Relaxed structures: BaCaMn2O5

In BaCaMn2O5, one Ca atom in 4 was replaced by Na, Y or Bi. All runs used one cell of 36 atoms, in which the atoms and the lattice relaxed.

Na substituting for Ca in BaCaMn2O5 (P4/mmm), 1 in 4, spin-polarized, not the ground state, relaxed in r2SCAN:
{"group": "I4/mmm", "cell": {"a": 7.708, "c": 15.031}, "sites": [["Ba", "4d", 0, 0.5, 0.25], ["Ba", "4e", 0, 0, 0.2482], ["Ca", "2b", 0, 0, 0.5], ["Ca", "4c", 0, 0.5, 0], ["Mn", "16m", 0.2486, 0.2486, 0.1188], ["Na", "2a", 0, 0, 0], ["O", "8f", 0.25, 0.25, 0.25], ["O", "16n", 0, 0.2492, 0.3997], ["O", "16n", 0, 0.2542, 0.1043]]}

Na substituting for Ca in BaCaMn2O5 (P4/mmm), 1 in 4, spin-polarized, not the ground state, relaxed in PBEsol:
{"group": "I4/mmm", "cell": {"a": 7.665, "c": 14.824}, "sites": [["Ba", "4d", 0, 0.5, 0.25], ["Ba", "4e", 0, 0, 0.2483], ["Ca", "2b", 0, 0, 0.5], ["Ca", "4c", 0, 0.5, 0], ["Mn", "16m", 0.2488, 0.2488, 0.1191], ["Na", "2a", 0, 0, 0], ["O", "8f", 0.25, 0.25, 0.25], ["O", "16n", 0, 0.249, 0.3989], ["O", "16n", 0, 0.2545, 0.105]]}

Y substituting for Ca in BaCaMn2O5 (P4/mmm), 1 in 4, spin-polarized, not the ground state, relaxed in r2SCAN:
{"group": "I4/mmm", "cell": {"a": 7.766, "c": 15.101}, "sites": [["Ba", "4d", 0, 0.5, 0.25], ["Ba", "4e", 0, 0, 0.2518], ["Ca", "2b", 0, 0, 0.5], ["Ca", "4c", 0, 0.5, 0], ["Mn", "16m", 0.2492, 0.2492, 0.3828], ["O", "8f", 0.25, 0.25, 0.25], ["O", "16n", 0, 0.2447, 0.0963], ["O", "16n", 0, 0.2515, 0.3995], ["Y", "2a", 0, 0, 0]]}

Y substituting for Ca in BaCaMn2O5 (P4/mmm), 1 in 4, spin-polarized, not the ground state, relaxed in PBEsol:
{"group": "I4/mmm", "cell": {"a": 7.702, "c": 14.769}, "sites": [["Ba", "4d", 0, 0.5, 0.25], ["Ba", "4e", 0, 0, 0.2515], ["Ca", "2b", 0, 0, 0.5], ["Ca", "4c", 0, 0.5, 0], ["Mn", "16m", 0.2493, 0.2493, 0.3835], ["O", "8f", 0.25, 0.25, 0.25], ["O", "16n", 0, 0.2449, 0.0987], ["O", "16n", 0, 0.2515, 0.3984], ["Y", "2a", 0, 0, 0]]}

Bi substituting for Ca in BaCaMn2O5 (P4/mmm), 1 in 4, spin-polarized, not the ground state, relaxed in r2SCAN:
{"group": "I4/mmm", "cell": {"a": 7.793, "c": 15.176}, "sites": [["Ba", "4d", 0, 0.5, 0.25], ["Ba", "4e", 0, 0, 0.2507], ["Bi", "2a", 0, 0, 0], ["Ca", "2b", 0, 0, 0.5], ["Ca", "4c", 0, 0.5, 0], ["Mn", "16m", 0.2477, 0.2477, 0.3818], ["O", "8f", 0.25, 0.25, 0.25], ["O", "16n", 0, 0.2499, 0.3996], ["O", "16n", 0, 0.2505, 0.1]]}

Bi substituting for Ca in BaCaMn2O5 (P4/mmm), 1 in 4, spin-polarized, not the ground state, relaxed in PBEsol:
{"group": "I4/mmm", "cell": {"a": 7.743, "c": 14.92}, "sites": [["Ba", "4d", 0, 0.5, 0.25], ["Ba", "4e", 0, 0, 0.2506], ["Bi", "2a", 0, 0, 0], ["Ca", "2b", 0, 0, 0.5], ["Ca", "4c", 0, 0.5, 0], ["Mn", "16m", 0.2476, 0.2476, 0.3819], ["O", "8f", 0.25, 0.25, 0.25], ["O", "16n", 0, 0.2498, 0.3985], ["O", "16n", 0, 0.2509, 0.1016]]}
